Crystal record: Y2SnAlC (P4/mmm)

This crystal was built from Y2GaAlC (P4/mmm) by replacing Ga by Sn.

We optimised the atoms and lattice with plane-wave r2SCAN in our DFT code, keeping the symmetry. For comparison we relaxed it with the hybrid HSE06 (our DFT code) and PBEsol (our DFT code).

Computing times, on virtual CPUs of a shared AMD EPYC server
Method | k-points | One run
r2SCAN (our DFT code) | 8×8×10 | 35 s on 1 CPU
r2SCAN (VASP) | 8×8×10 | not given
PBEsol (our DFT code) | 8×8×10 | 20 s on 1 CPU
TPSS (VASP) | 8×8×10 | not given
HSE06 (our DFT code) | 7×7×8 | 35 s on 4 CPUs
One run is the wall time to compute the 5-atom cell from scratch, at fixed geometry with those k-points, plus any analysis of its bands, orbitals and charges, which differs between methods.

A machine-learned potential finds that this structure, once disturbed, distorts and gains at least 10 meV per atom. The formation energy's elemental references include diamond-cubic C. HSE06 tends to make a metal's bands too wide and its moments too large, so a GGA is often nearer to measurement. The density of states is a broadened average over interpolated bands, and can be 20% or more from the value at the Fermi level itself.

data_Y2SnAlC
_symmetry_space_group_name_H-M 'P4/mmm'
_symmetry_Int_Tables_number 123
_cell_length_a 5.017
_cell_length_b 5.017
_cell_length_c 4.034
_cell_angle_alpha 90
_cell_angle_beta 90
_cell_angle_gamma 90
loop_
_atom_site_label
_atom_site_fract_x
_atom_site_fract_y
_atom_site_fract_z
C1 0.5 0.5 0.5
Al1 0.5 0.5 0
Sn1 0 0 0
Y1 0 0.5 0.5

Formation energy (eV/atom): r2SCAN gives −0.611, HSE06 gives −0.576, PBEsol gives −0.552
Volume per atom (Å³): r2SCAN gives 20.31, HSE06 gives 20.17, PBEsol gives 19.72
Bulk modulus (GPa): HSE06 gives 94, PBEsol gives 96
Density of states at E_F (states/eV per atom): r2SCAN gives 0.46, HSE06 gives 0.40, PBEsol gives 0.48
Shear modulus (GPa): PBEsol gives 53
Debye temperature from elasticity (K): PBEsol gives 375

It has no band gap in r2SCAN. It has none in HSE06 either.

At 0 K, PBEsol finds no imaginary vibration at the zone centre, though the machine-learned potential PET-OMat-S finds it unstable, with imaginary vibration in a supercell of 80 atoms (down to 60i cm⁻¹).